Computed properties of W3TiS6Se2 (Imm2)

This crystal was derived from W3MoS6Se2 (Imm2; itself made from WS2 by substitution) by replacing Mo by Ti.

How was it computed?
We optimised the atoms and lattice with plane-wave PBE+D3(BJ) in VASP, keeping the symmetry.

Computing times, on virtual CPUs of a shared server
Method | k-points | One run
PBE+D3(BJ) (VASP) | 9×9×9 | 3.2 min on 8 CPUs
One run is the wall time to compute the 12-atom cell from scratch, at fixed geometry with those k-points, plus any analysis of its bands, orbitals and charges, which differs between methods.

The density of states is a broadened average over interpolated bands, and can be 20% or more from the value at the Fermi level itself. The formation energy's elemental references include the S8 molecule.

Where are the atoms?
The crystal is orthorhombic (Imm2). Its primitive cell in POSCAR format:
W3TiS6Se2
1.0
0 -3.211 0
-5.5918 0 0
-2.7959 1.6055 -12.1312
S Se Ti W
6 2 1 3
Direct
0.5623 0.7697 0.1246
0.6871 0.979 0.3742
0.4377 0.8943 0.8754
0.3129 0.3532 0.6258
0.0645 0.2676 0.129
0.9355 0.3966 0.871
0.8212 0.8458 0.6424
0.1788 0.4882 0.3576
0.5 0.1806 0
0 0.6578 0
0.25 0.0837 0.4999
0.75 0.5836 0.5001

What does the calculation predict?
Property | PBE+D3(BJ)
Formation energy (eV/atom) | −0.905
Volume per atom (Å³) | 18.15
Density of states within 0.4 eV of E_F (states/eV per atom) | 0.30

It has no band gap in PBE+D3(BJ), and the states at the Fermi level are mainly W d, Ti d and S p. The tight-binding model GFN1-xTB disagrees on the density of states within 0.4 eV of E_F, giving 0.44 states/eV per atom.